Trigonal Ba6Zn5O15 from first principles

Ba6Zn5O15 was built from Ba6Ni5O15 (R32) by replacing Ni by Zn.

r2SCAN: meta-GGA DFT (VASP), gave the structure
PBEsol: plane-wave DFT (VASP), relaxed for itself
SevenNet-0: machine-learned potential, relaxed for itself

Computing times, on virtual CPUs of a shared AMD EPYC server
Method | k-points | One run
r2SCAN (VASP) | 4×4×4 | 5.5 min on 16 CPUs
PBEsol (VASP) | 4×4×4 | 2.4 min on 12 CPUs
TASK (VASP) | 4×4×4 | 7.4 min on 12 CPUs
SevenNet-0 | n/a | under 1 s on 1 CPU
One run is the wall time to compute the 26-atom cell from scratch, at fixed geometry with those k-points, plus any analysis of its bands, orbitals and charges, which differs between methods.

A machine-learned potential finds that this structure, once disturbed, distorts and gains at least 7 meV per atom. The density of states is a broadened average over interpolated bands, and can be 20% or more from the value at the Fermi level itself. A review of the runs doubts the band gap and density of states from PBEsol (VASP), r2SCAN (VASP) and TASK (VASP), as a missing or small moment may come from starting with too little spin, or none.

Property | r2SCAN | PBEsol | SevenNet-0
Formation energy (eV/atom) | −1.780 | −1.674 | n/a
Volume per atom (Å³) | 14.80 | 14.44 | 15.75
Density of states within 0.4 eV of E_F (states/eV per atom) | 1.05 | 1.06 | n/a

It has no band gap in r2SCAN, and the states at the Fermi level are mainly O p.

At 0 K, SevenNet-0 finds it unstable, with imaginary vibration at the zone centre (down to 58i cm⁻¹).

data_Ba6Zn5O15
_symmetry_space_group_name_H-M 'R32'
_symmetry_Int_Tables_number 155
_cell_length_a 9.982
_cell_length_b 9.982
_cell_length_c 13.38
_cell_angle_alpha 90
_cell_angle_beta 90
_cell_angle_gamma 120
loop_
_atom_site_label
_atom_site_fract_x
_atom_site_fract_y
_atom_site_fract_z
O1 0 0.8423 0
O2 0.0064 0.1608 0.19
O3 0.1578 0.146 0.3864
Zn1 0 0 0.5
Zn2 0 0 0.2915
Zn3 0 0 0.0958
Ba1 0 0.3313 0
Ba2 0 0.6441 0.5